In5NAs3Sb (Cm)

This crystal was built from Al5NAs3Sb (Cm; itself made from AlAs by substitution) by replacing Al by In.

How was it computed?
Structure relaxed by r2SCAN in the program VASP. Relaxed separately: PBEsol (GPAW) and the machine-learned potential PET-OMAD-S.

Computing times, on virtual CPUs of a shared Intel Xeon server
Method | k-points | One run
r2SCAN (VASP) | 8×6×8 | not given
r2SCAN (GPAW) | 8×6×8 | 45 min on 8 CPUs
PBEsol (GPAW) | 8×6×8 | 13 min on 8 CPUs
HSE06 (VASP) | 4×3×4 | not given
PET-OMAD-S | n/a | under 1 s on 1 CPU
One run is the wall time to compute the 10-atom cell from scratch, at fixed geometry with those k-points, plus any analysis of its bands, orbitals and charges, which differs between methods.

The density of states is a broadened average over interpolated bands, and can be 20% or more from the value at the Fermi level itself.

Where are the atoms?
The crystal is monoclinic, Cm (No. 8), with a = 22.065 Å, b = 4.214 Å, c = 5.919 Å, β = 105.4°. Its sites are N 2a (0.1041, 0, 0.351); In 2a (0.0180, 0, 0.066), 2a (0.1835, 0, 0.194), 2a (0.3918, 0, 0.403), 2a (0.6058, 0, 0.534), 2a (0.8013, 0, 0.814); As 2a (0.2893, 0, 0.542), 2a (0.6948, 0, 0.939), 2a (0.9052, 0, 0.157); Sb 2a (0.5060, 0, 0.750).

What does the calculation predict?
Property | Method and value
Formation energy (eV/atom) | r2SCAN gives −0.196, PBEsol gives −0.041, PET-OMAD-S gives −0.039
Volume per atom (Å³) | r2SCAN gives 26.53, PBEsol gives 26.05, PET-OMAD-S gives 26.21
Bulk modulus (GPa) | PET-OMAD-S gives 58
Density of states within 0.4 eV of E_F (states/eV per atom) | r2SCAN gives 0.07, PBEsol gives 0.10

It has no band gap in r2SCAN.

What is known of its stability?
At 0 K, PET-OMAD-S finds no imaginary vibration in a supercell of 80 atoms.